Relaxed structures: SnSi3O8

One point defect at a time was put into SnSi3O8: O vacancy (site 2 of 3); Si vacancy (site 1 of 2). The perfect cell has 48 atoms. Its lattice was held, and the atoms relaxed.

A neutral O vacancy (site 2 of 3) in SnSi3O8 (Immm), 48-atom cell, relaxed in r2SCAN:
{"group": "Fmm2", "cell": {"a": 11.269, "b": 12.078, "c": 12.492}, "sites": [["O", "4a", 0, 0, 0.4119], ["O", "4a", 0, 0, 0.5939], ["O", "4a", 0, 0, 0.8945], ["O", "8b", 0.25, 0.25, 0.1546], ["O", "8b", 0.25, 0.25, 0.3388], ["O", "8c", 0, 0.2482, 0.1596], ["O", "8c", 0, 0.2488, 0.8399], ["O", "8d", 0.2473, 0, 0.0908], ["O", "8d", 0.2485, 0, 0.9101], ["O", "16e", 0.109, 0.1001, 0.252], ["O", "16e", 0.1124, 0.1022, 0.7458], ["O", "16e", 0.1388, 0.1502, 0.9984], ["O", "16e", 0.1388, 0.1473, 0.5004], ["Si", "4a", 0, 0, 0.2748], ["Si", "4a", 0, 0, 0.7462], ["Si", "8b", 0.25, 0.25, 0.0055], ["Si", "8d", 0.1214, 0, 0.9971], ["Si", "8d", 0.1323, 0, 0.5042], ["Si", "16e", 0.1223, 0.2492, 0.7499], ["Sn", "8c", 0, 0.2494, 0.4997], ["Sn", "8d", 0.2494, 0, 0.2499]]}

A neutral O vacancy (site 2 of 3) in SnSi3O8 (Immm), 48-atom cell, relaxed in PBEsol:
{"group": "Fmm2", "cell": {"a": 11.303, "b": 12.114, "c": 12.512}, "sites": [["O", "4a", 0, 0, 0.4119], ["O", "4a", 0, 0, 0.5939], ["O", "4a", 0, 0, 0.8951], ["O", "8b", 0.25, 0.25, 0.1553], ["O", "8b", 0.25, 0.25, 0.3401], ["O", "8c", 0, 0.2482, 0.1597], ["O", "8c", 0, 0.2488, 0.8397], ["O", "8d", 0.2475, 0, 0.0906], ["O", "8d", 0.2486, 0, 0.9102], ["O", "16e", 0.109, 0.1002, 0.2519], ["O", "16e", 0.1123, 0.1022, 0.746], ["O", "16e", 0.1388, 0.1474, 0.5003], ["O", "16e", 0.1388, 0.15, 0.9985], ["Si", "4a", 0, 0, 0.2741], ["Si", "4a", 0, 0, 0.7464], ["Si", "8b", 0.25, 0.25, 0.0035], ["Si", "8d", 0.1217, 0, 0.9973], ["Si", "8d", 0.1318, 0, 0.5041], ["Si", "16e", 0.1225, 0.2492, 0.7497], ["Sn", "8c", 0, 0.2494, 0.4998], ["Sn", "8d", 0.2495, 0, 0.2499]]}

A neutral O vacancy (site 2 of 3) in SnSi3O8 (Immm), 48-atom cell, relaxed in r2SCAN+D3(BJ):
{"group": "Fmm2", "cell": {"a": 11.253, "b": 12.044, "c": 12.451}, "sites": [["O", "4a", 0, 0, 0.4117], ["O", "4a", 0, 0, 0.5941], ["O", "4a", 0, 0, 0.8948], ["O", "8b", 0.25, 0.25, 0.1549], ["O", "8b", 0.25, 0.25, 0.34], ["O", "8c", 0, 0.2482, 0.1595], ["O", "8c", 0, 0.2489, 0.84], ["O", "8d", 0.2473, 0, 0.0908], ["O", "8d", 0.2484, 0, 0.91], ["O", "16e", 0.109, 0.1002, 0.2519], ["O", "16e", 0.1124, 0.1024, 0.746], ["O", "16e", 0.1387, 0.1499, 0.9984], ["O", "16e", 0.1388, 0.1472, 0.5003], ["Si", "4a", 0, 0, 0.2743], ["Si", "4a", 0, 0, 0.7463], ["Si", "8b", 0.25, 0.25, 0.0038], ["Si", "8d", 0.1212, 0, 0.9974], ["Si", "8d", 0.1323, 0, 0.5041], ["Si", "16e", 0.1223, 0.2493, 0.7498], ["Sn", "8c", 0, 0.2494, 0.4998], ["Sn", "8d", 0.2495, 0, 0.2499]]}

A neutral Si vacancy (site 1 of 2) in SnSi3O8 (Immm), 48-atom cell, spin-polarized, relaxed in r2SCAN:
{"group": "Fmmm", "cell": {"a": 11.269, "b": 12.078, "c": 12.492}, "sites": [["O", "8i", 0, 0, 0.1453], ["O", "8i", 0, 0, 0.3252], ["O", "16j", 0.25, 0.25, 0.0944], ["O", "16m", 0, 0.242, 0.0906], ["O", "16n", 0.2467, 0, 0.3401], ["O", "16o", 0.1177, 0.0991, 0], ["O", "16o", 0.1203, 0.1212, 0.5], ["O", "32p", 0.1396, 0.1492, 0.2476], ["Si", "4a", 0, 0, 0], ["Si", "8f", 0.25, 0.25, 0.25], ["Si", "16n", 0.1264, 0, 0.2465], ["Si", "16o", 0.1207, 0.2408, 0], ["Sn", "8c", 0, 0.25, 0.25], ["Sn", "8g", 0.2349, 0, 0.5]]}

A neutral Si vacancy (site 1 of 2) in SnSi3O8 (Immm), 48-atom cell, spin-polarized, relaxed in PBEsol (doubtful):
{"group": "Fmmm", "cell": {"a": 11.303, "b": 12.114, "c": 12.512}, "sites": [["O", "8i", 0, 0, 0.1448], ["O", "8i", 0, 0, 0.3249], ["O", "16j", 0.25, 0.25, 0.0948], ["O", "16m", 0, 0.2416, 0.0903], ["O", "16n", 0.2464, 0, 0.3398], ["O", "16o", 0.1145, 0.1189, 0.5], ["O", "16o", 0.1182, 0.0993, 0], ["O", "32p", 0.1393, 0.1489, 0.2472], ["Si", "4a", 0, 0, 0], ["Si", "8f", 0.25, 0.25, 0.25], ["Si", "16n", 0.1261, 0, 0.2459], ["Si", "16o", 0.1231, 0.2425, 0], ["Sn", "8c", 0, 0.25, 0.25], ["Sn", "8g", 0.2325, 0, 0.5]]}

A neutral Si vacancy (site 1 of 2) in SnSi3O8 (Immm), 48-atom cell, spin-polarized, relaxed in r2SCAN+D3(BJ):
{"group": "Fmmm", "cell": {"a": 11.253, "b": 12.044, "c": 12.451}, "sites": [["O", "8i", 0, 0, 0.1458], ["O", "8i", 0, 0, 0.3259], ["O", "16j", 0.25, 0.25, 0.0945], ["O", "16m", 0, 0.2418, 0.0907], ["O", "16n", 0.2466, 0, 0.3403], ["O", "16o", 0.1178, 0.0991, 0], ["O", "16o", 0.1181, 0.1204, 0.5], ["O", "32p", 0.1395, 0.149, 0.2476], ["Si", "4a", 0, 0, 0], ["Si", "8f", 0.25, 0.25, 0.25], ["Si", "16n", 0.1265, 0, 0.2466], ["Si", "16o", 0.1213, 0.2411, 0], ["Sn", "8c", 0, 0.25, 0.25], ["Sn", "8g", 0.2344, 0, 0.5]]}
